Relaxed structures: LiAgSe

Films of LiAgSe with (100) faces were cut to different thicknesses. Each has the bulk's composition, and bare surfaces. Indices refer to the conventional cell of the ordered crystal (P21). The in-plane lattice was held at the bulk's, and all atoms relaxed.

The (100) surface of LiAgSe (P21), 4.1 Å film, relaxed in PBEsol (GPAW):
12
Lattice="7.8738 0 0 0 6.7596 0 0 0 15.8738" pbc="T T F"
Li 6.885 3.958 6.305
Se 6.404 6.4 6.406
Se 4.509 3.029 7.213
Li 2.056 1.823 7.31
Ag 7.109 1.679 7.692
Ag 0.596 6.063 7.911
Ag 4.533 0.482 7.963
Ag 3.172 4.866 8.181
Li 5.993 4.722 8.564
Se 0.572 3.516 8.661
Se 2.467 0.145 9.468
Li 2.948 2.588 9.569

The (100) surface of LiAgSe (P21), 8.2 Å film, relaxed in PBEsol (GPAW):
24
Lattice="7.8738 0 0 0 6.7596 0 0 0 19.9786" pbc="T T F"
Se 3.846 2.786 6.077
Li 5.744 4.41 6.101
Se 7.165 6.565 6.357
Li 1.72 1.537 7.029
Ag 4.904 0.654 7.16
Ag 3.142 4.723 7.415
Ag 0.258 4.945 7.956
Ag 7.334 0.924 8.714
Li 3.65 2.502 8.91
Se 3.048 6.693 8.905
Se 1.054 2.956 9.177
Li 5.378 5.543 9.261
Li 1.441 0.895 10.717
Se 4.991 3.482 10.802
Li 7.587 3.937 11.069
Se 6.985 6.505 11.073
Ag 3.397 5.515 11.265
Ag 4.195 1.494 12.023
Ag 7.079 1.716 12.564
Ag 0.967 5.784 12.819
Li 5.657 4.901 12.949
Se 3.228 6.633 13.621
Li 1.807 2.029 13.878
Se 7.783 3.653 13.901

The (100) surface of LiAgSe (P21), 12.3 Å film, relaxed in PBEsol (GPAW):
36
Lattice="7.8738 0 0 0 6.7596 0 0 0 24.0835" pbc="T T F"
Li 5.787 4.559 6.117
Se 3.863 2.947 6.254
Se 7.232 6.723 6.363
Li 1.696 1.481 7.035
Ag 4.947 0.742 7.251
Ag 3.237 4.97 7.523
Ag 0.241 4.956 7.867
Ag 7.245 0.681 8.908
Li 3.514 2.633 8.9
Se 3.171 0.108 9.123
Se 0.836 2.887 9.056
Li 5.33 5.389 9.53
Ag 2.204 4.717 10.455
Ag 5.159 1.034 10.988
Se 4.571 3.507 11.042
Li 7.176 3.555 10.995
Li 1.381 1.096 11.193
Se 7.209 6.236 11.194
Se 3.272 0.096 12.889
Li 5.318 5.235 12.891
Se 0.634 2.825 13.042
Li 3.239 2.776 13.089
Ag 1.222 5.297 13.095
Ag 6.141 1.615 13.628
Li 1.393 0.942 14.554
Se 4.773 3.444 15.027
Se 7.108 6.224 14.96
Li 7.451 3.698 15.184
Ag 3.308 5.651 15.176
Ag 4.178 1.376 16.217
Ag 7.174 1.361 16.56
Ag 1.01 5.589 16.833
Li 5.633 4.85 17.049
Se 3.295 6.367 17.721
Se 7.8 3.384 17.83
Li 1.85 1.772 17.967
